Relaxed structures: Mo3S4Se2

Biaxial strain was applied to Mo3S4Se2 in the (001) plane. Positive strain is tensile. Indices refer to the conventional cell of the ordered crystal (Cm). The atoms and the rest of the lattice relaxed, so that the only stress is the imposed one.

Mo3S4Se2 (Cm), -1.5% biaxial strain in the (001) plane, relaxed in HSE06+D3 (VASP):
{"group": "Cm", "cell": {"a": 15.412, "b": 3.131, "c": 7.35, "beta": 113.34}, "sites": [["Mo", "2a", 0.001, 0, 0.9982], ["Mo", "2a", 0.1698, 0.5, 0.3316], ["Mo", "2a", 0.3345, 0, 0.6604], ["S", "2a", 0.0018, 0.5, 0.756], ["S", "2a", 0.1676, 0, 0.0866], ["S", "2a", 0.2233, 0.5, 0.683], ["S", "2a", 0.3363, 0.5, 0.418], ["Se", "2a", 0.052, 0, 0.3678], ["Se", "2a", 0.3816, 0, 0.0284]]}

Mo3S4Se2 (Cm), -1.5% biaxial strain in the (001) plane, relaxed in rev-vdW-DF2 (VASP):
{"group": "Cm", "cell": {"a": 15.342, "b": 3.167, "c": 7.313, "beta": 112.11}, "sites": [["Mo", "2a", 0.1655, 0.5, 0.3396], ["Mo", "2a", 0.3299, 0, 0.6688], ["Mo", "2a", 0.4988, 0.5, 0.0019], ["S", "2a", 0.1621, 0, 0.585], ["S", "2a", 0.2782, 0, 0.314], ["S", "2a", 0.3309, 0.5, 0.9171], ["S", "2a", 0.4968, 0, 0.2472], ["Se", "2a", 0.12, 0.5, 0.9679], ["Se", "2a", 0.4496, 0.5, 0.6286]]}

Mo3S4Se2 (Cm), -1.5% biaxial strain in the (001) plane, relaxed in r2SCAN+D3(BJ) (VASP):
{"group": "Cm", "cell": {"a": 15.353, "b": 3.167, "c": 7.32, "beta": 112.15}, "sites": [["Mo", "2a", 0.1656, 0.5, 0.3396], ["Mo", "2a", 0.33, 0, 0.6685], ["Mo", "2a", 0.4989, 0.5, 0.0019], ["S", "2a", 0.1628, 0, 0.5834], ["S", "2a", 0.2777, 0, 0.3153], ["S", "2a", 0.3315, 0.5, 0.9153], ["S", "2a", 0.4975, 0, 0.2458], ["Se", "2a", 0.1192, 0.5, 0.9698], ["Se", "2a", 0.4489, 0.5, 0.6305]]}

Mo3S4Se2 (Cm), +1.5% biaxial strain in the (001) plane, relaxed in HSE06+D3 (VASP):
{"group": "Cm", "cell": {"a": 15.882, "b": 3.226, "c": 7.256, "beta": 114.68}, "sites": [["Mo", "2a", 0.0005, 0, 0.9973], ["Mo", "2a", 0.1692, 0.5, 0.3304], ["Mo", "2a", 0.3338, 0, 0.6593], ["S", "2a", 0.1624, 0, 0.0808], ["S", "2a", 0.229, 0.5, 0.6892], ["S", "2a", 0.331, 0.5, 0.4122], ["S", "2a", 0.4962, 0, 0.7504], ["Se", "2a", 0.0582, 0, 0.375], ["Se", "2a", 0.3877, 0, 0.0354]]}

Mo3S4Se2 (Cm), +1.5% biaxial strain in the (001) plane, relaxed in rev-vdW-DF2 (VASP):
{"group": "Cm", "cell": {"a": 15.809, "b": 3.263, "c": 7.214, "beta": 113.46}, "sites": [["Mo", "2a", 0.0006, 0, 0.9971], ["Mo", "2a", 0.1694, 0.5, 0.33], ["Mo", "2a", 0.3338, 0, 0.6591], ["S", "2a", 0.1639, 0, 0.0772], ["S", "2a", 0.2275, 0.5, 0.6922], ["S", "2a", 0.3326, 0.5, 0.4093], ["S", "2a", 0.4977, 0, 0.7473], ["Se", "2a", 0.0566, 0, 0.3786], ["Se", "2a", 0.386, 0, 0.0392]]}

Mo3S4Se2 (Cm), +1.5% biaxial strain in the (001) plane, relaxed in r2SCAN+D3(BJ) (VASP):
{"group": "Cm", "cell": {"a": 15.821, "b": 3.263, "c": 7.216, "beta": 113.49}, "sites": [["Mo", "2a", 0.1663, 0.5, 0.3408], ["Mo", "2a", 0.3306, 0, 0.6697], ["Mo", "2a", 0.4995, 0.5, 0.0028], ["S", "2a", 0.003, 0.5, 0.2514], ["S", "2a", 0.168, 0, 0.5894], ["S", "2a", 0.272, 0, 0.309], ["S", "2a", 0.3366, 0.5, 0.9212], ["Se", "2a", 0.1132, 0.5, 0.9625], ["Se", "2a", 0.4428, 0.5, 0.6232]]}

Mo3S4Se2 (Cm), +3% biaxial strain in the (001) plane, relaxed in HSE06+D3 (VASP):
{"group": "Cm", "cell": {"a": 16.116, "b": 3.274, "c": 7.18, "beta": 115.29}, "sites": [["Mo", "2a", 0.0002, 0, 0.9967], ["Mo", "2a", 0.1689, 0.5, 0.3298], ["Mo", "2a", 0.3334, 0, 0.6586], ["S", "2a", 0.1595, 0, 0.0766], ["S", "2a", 0.2321, 0.5, 0.6936], ["S", "2a", 0.328, 0.5, 0.4079], ["S", "2a", 0.4932, 0, 0.7462], ["Se", "2a", 0.0616, 0, 0.3801], ["Se", "2a", 0.3911, 0, 0.0405]]}

Mo3S4Se2 (Cm), +3% biaxial strain in the (001) plane, relaxed in rev-vdW-DF2 (VASP):
{"group": "Cm", "cell": {"a": 16.043, "b": 3.311, "c": 7.134, "beta": 114.07}, "sites": [["Mo", "2a", 0.0002, 0, 0.9965], ["Mo", "2a", 0.1691, 0.5, 0.3292], ["Mo", "2a", 0.3334, 0, 0.6584], ["S", "2a", 0.1611, 0, 0.0729], ["S", "2a", 0.2305, 0.5, 0.6967], ["S", "2a", 0.3296, 0.5, 0.405], ["S", "2a", 0.4946, 0, 0.7431], ["Se", "2a", 0.06, 0, 0.3838], ["Se", "2a", 0.3894, 0, 0.0444]]}

Mo3S4Se2 (Cm), +3% biaxial strain in the (001) plane, relaxed in r2SCAN+D3(BJ) (VASP):
{"group": "Cm", "cell": {"a": 16.054, "b": 3.312, "c": 7.136, "beta": 114.11}, "sites": [["Mo", "2a", 0.1667, 0.5, 0.3414], ["Mo", "2a", 0.3309, 0, 0.6704], ["Mo", "2a", 0.4998, 0.5, 0.0034], ["S", "2a", 0.006, 0.5, 0.2557], ["S", "2a", 0.171, 0, 0.5937], ["S", "2a", 0.269, 0, 0.3045], ["S", "2a", 0.3395, 0.5, 0.9255], ["Se", "2a", 0.1099, 0.5, 0.9574], ["Se", "2a", 0.4393, 0.5, 0.618]]}

Mo3S4Se2 (Cm), +3% biaxial strain in the (001) plane, other dimensions held, relaxed in HSE06+D3 (VASP):
{"group": "Cm", "cell": {"a": 16.117, "b": 3.274, "c": 7.351, "beta": 114.65}, "sites": [["Mo", "2a", 0.0004, 0, 0.9973], ["Mo", "2a", 0.1693, 0.5, 0.3309], ["Mo", "2a", 0.3337, 0, 0.6591], ["S", "2a", 0.1611, 0, 0.0839], ["S", "2a", 0.2303, 0.5, 0.6866], ["S", "2a", 0.3297, 0.5, 0.4148], ["S", "2a", 0.4948, 0, 0.7529], ["Se", "2a", 0.0596, 0, 0.3721], ["Se", "2a", 0.3891, 0, 0.0325]]}

Mo3S4Se2 (Cm), +3% biaxial strain in the (001) plane, other dimensions held, relaxed in rev-vdW-DF2 (VASP):
{"group": "Cm", "cell": {"a": 16.043, "b": 3.311, "c": 7.304, "beta": 113.41}, "sites": [["Mo", "2a", 0.0005, 0, 0.9971], ["Mo", "2a", 0.1695, 0.5, 0.3305], ["Mo", "2a", 0.3337, 0, 0.6588], ["S", "2a", 0.1626, 0, 0.0804], ["S", "2a", 0.2288, 0.5, 0.6897], ["S", "2a", 0.3313, 0.5, 0.4116], ["S", "2a", 0.4962, 0, 0.7497], ["Se", "2a", 0.058, 0, 0.3759], ["Se", "2a", 0.3874, 0, 0.0364]]}

Mo3S4Se2 (Cm), +3% biaxial strain in the (001) plane, other dimensions held, relaxed in r2SCAN+D3(BJ) (VASP):
{"group": "Cm", "cell": {"a": 16.055, "b": 3.312, "c": 7.309, "beta": 113.45}, "sites": [["Mo", "2a", 0.1664, 0.5, 0.341], ["Mo", "2a", 0.3305, 0, 0.6692], ["Mo", "2a", 0.4995, 0.5, 0.0028], ["S", "2a", 0.0044, 0.5, 0.249], ["S", "2a", 0.1693, 0, 0.587], ["S", "2a", 0.2707, 0, 0.3116], ["S", "2a", 0.3379, 0.5, 0.9181], ["Se", "2a", 0.1119, 0.5, 0.9654], ["Se", "2a", 0.4414, 0.5, 0.626]]}
